Relaxed structures: Hf6CuTe2

In Hf6CuTe2, a fraction x of the Hf atoms was replaced by Ti. Every composition used one cell of 9 atoms with 6 of these sites, and the atoms and the lattice relaxed.

Hf5TiCuTe2 (Amm2), relaxed in PBEsol:
{"group": "Amm2", "cell": {"a": 3.68, "b": 12.883, "c": 7.497}, "sites": [["Cu", "2a", 0, 0, 0.0025], ["Hf", "2b", 0.5, 0, 0.7605], ["Hf", "4d", 0, 0.2022, 0.7981], ["Hf", "4e", 0.5, 0.1208, 0.1209], ["Te", "4e", 0.5, 0.1622, 0.4978], ["Ti", "2a", 0, 0, 0.4035]]}

Hf5TiCuTe2 (Amm2), relaxed in HSE06:
{"group": "Amm2", "cell": {"a": 3.736, "b": 13.034, "c": 7.5}, "sites": [["Cu", "2a", 0, 0, 0.0005], ["Hf", "2b", 0.5, 0, 0.7574], ["Hf", "4d", 0, 0.2027, 0.7979], ["Hf", "4e", 0.5, 0.1194, 0.121], ["Te", "4e", 0.5, 0.1638, 0.4978], ["Ti", "2a", 0, 0, 0.4085]]}

Hf3Ti3CuTe2 (P-62m), relaxed in PBEsol:
{"group": "P-62m", "cell": {"a": 7.388, "c": 3.598}, "sites": [["Cu", "1a", 0, 0, 0], ["Hf", "3g", 0, 0.7565, 0.5], ["Te", "2d", "1/3", "2/3", 0.5], ["Ti", "3f", 0, 0.4045, 0]]}

Hf3Ti3CuTe2 (P-62m), relaxed in HSE06:
{"group": "P-62m", "cell": {"a": 7.409, "c": 3.661}, "sites": [["Cu", "1a", 0, 0, 0], ["Hf", "3g", 0, 0.756, 0.5], ["Te", "2d", "1/3", "2/3", 0.5], ["Ti", "3f", 0, 0.4073, 0]]}

HfTi5CuTe2 (Amm2), relaxed in PBEsol:
{"group": "Amm2", "cell": {"a": 3.576, "b": 12.391, "c": 7.197}, "sites": [["Cu", "2a", 0, 0, 0.0132], ["Hf", "2b", 0.5, 0, 0.7614], ["Te", "4e", 0.5, 0.1697, 0.4944], ["Ti", "2a", 0, 0, 0.3995], ["Ti", "4d", 0, 0.2007, 0.7969], ["Ti", "4e", 0.5, 0.12, 0.1217]]}

HfTi5CuTe2 (Amm2), relaxed in HSE06:
{"group": "Amm2", "cell": {"a": 3.627, "b": 12.38, "c": 7.223}, "sites": [["Cu", "2a", 0, 0, 0.0131], ["Hf", "2b", 0.5, 0, 0.7621], ["Te", "4e", 0.5, 0.1695, 0.495], ["Ti", "2a", 0, 0, 0.4011], ["Ti", "4d", 0, 0.2037, 0.7942], ["Ti", "4e", 0.5, 0.1201, 0.1226]]}
